Tetragonal W2GeSiO8 from first principles

W2GeSiO8 was modelled from Sn2GeSiO8 (P-4m2; itself made from SiO2 by substitution) by replacing Sn by W.

We optimised the atoms and lattice with plane-wave PBEsol in VASP, keeping the symmetry. For comparison we relaxed it with the machine-learned potential PET-OMat-S.

Computing times, on virtual CPUs of a shared server
Method | k-points | One run
PBEsol (VASP) | 5×5×4 | 4.3 min on 1 CPU
PET-OMat-S | n/a | under 1 s on 1 CPU
One run is the wall time to compute the 12-atom cell from scratch, at fixed geometry with those k-points, plus any analysis of its bands, orbitals and charges, which differs between methods.

A machine-learned potential finds that this structure, once disturbed, distorts and gains at least 75 meV per atom.

The crystal is tetragonal, P-4m2 (No. 115), with a = 6.180 Å, c = 7.892 Å. Its sites are O 4j (0.250, 0, 0.313), 4k (1/2, 0.287, 0.121); Si 1b (1/2, 1/2, 0); Ge 1d (0, 0, 1/2); W 2g (1/2, 0, 0.200).

At 0 K, PET-OMat-S finds it unstable, with imaginary vibration at the zone centre (down to 121i cm⁻¹).

Property | PBEsol | PET-OMat-S
Formation energy (eV/atom) | −1.729 | n/a
Volume per atom (Å³) | 25.12 | 26.52

It has no band gap in PBEsol, and the states at the Fermi level are mainly W d and O p. Local-orbital AM05 in the program SIESTA has no result, as it relaxes the crystal to another structure.